Monoclinic Ag2HgSiSeTe3 from first principles

Ag2HgSiSeTe3 was built from Cu2HgSiSTe3 (Cm) by replacing Cu by Ag, then replacing S by Se.

How was it computed?
HSE06: hybrid DFT (VASP), gave the structure
r2SCAN: meta-GGA DFT (VASP), relaxed for itself
MACE-MPA-0+D3(BJ): machine-learned potential, relaxed for itself

Computing times, on virtual CPUs of a shared Intel Xeon server
Method | k-points | One run
HSE06 (VASP) | 3×3×2 | not given
r2SCAN (VASP) | 5×5×4 | not given
MVS (VASP) | 5×5×4 | not given
mBJ (VASP) | 5×5×4 | not given
B3PW91 (PySCF) | 3×3×2 | 58 min on 1 CPU
MACE-MPA-0+D3(BJ) | n/a | under 1 s on 1 CPU
One run is the wall time to compute the 8-atom cell from scratch, at fixed geometry with those k-points, plus any analysis of its bands, orbitals and charges, which differs between methods. Semilocal runs correct the energies, forces and stresses of HSE06 (VASP) for a coarse k-mesh, and a single run's time leaves them out.

Spin-orbit coupling is left out of the properties listed below, though the crystal holds Hg and Te. The HSE06 k-mesh is coarse, which can put its gap about 0.05 eV off.

Where are the atoms?
The crystal is monoclinic (Cm). Its primitive cell in POSCAR format:
Ag2HgSiSeTe3
1.0
4.4548 -4.3844 -0.0124
4.4548 4.3844 -0.0124
-4.3415 0 6.2135
Si Se Ag Te Hg
1 1 2 3 1
Direct
0.0002 0.0002 0.458
0.1162 0.1162 0.2608
0.7482 0.2091 0.987
0.2091 0.7482 0.987
0.6512 0.6512 0.2142
0.8793 0.3255 0.7172
0.3255 0.8793 0.7172
0.5452 0.5452 0.5007

What does the calculation predict?
Property | HSE06 | r2SCAN | MACE-MPA-0+D3(BJ)
Band gap (eV) | 0.87 | 0.45 | n/a
Formation energy (eV/atom) | −0.240 | −0.178 | −0.083
Volume per atom (Å³) | 30.28 | 30.07 | 29.59
Bulk modulus (GPa) | n/a | n/a | 42
Harmonic-mean electron mass (m_e) | 0.113 | 0.105 | n/a

In HSE06 the gap is direct; the valence edge is mainly Te p and Ag d. PBEsol in the program VASP disagrees on the band gap, giving 0.10 eV. AM05 in the program ABINIT disagrees on the band gap, giving 0.14 eV.

What is known of its stability?
At 0 K, MACE-MPA-0+D3(BJ) finds no imaginary vibration in a supercell of 64 atoms.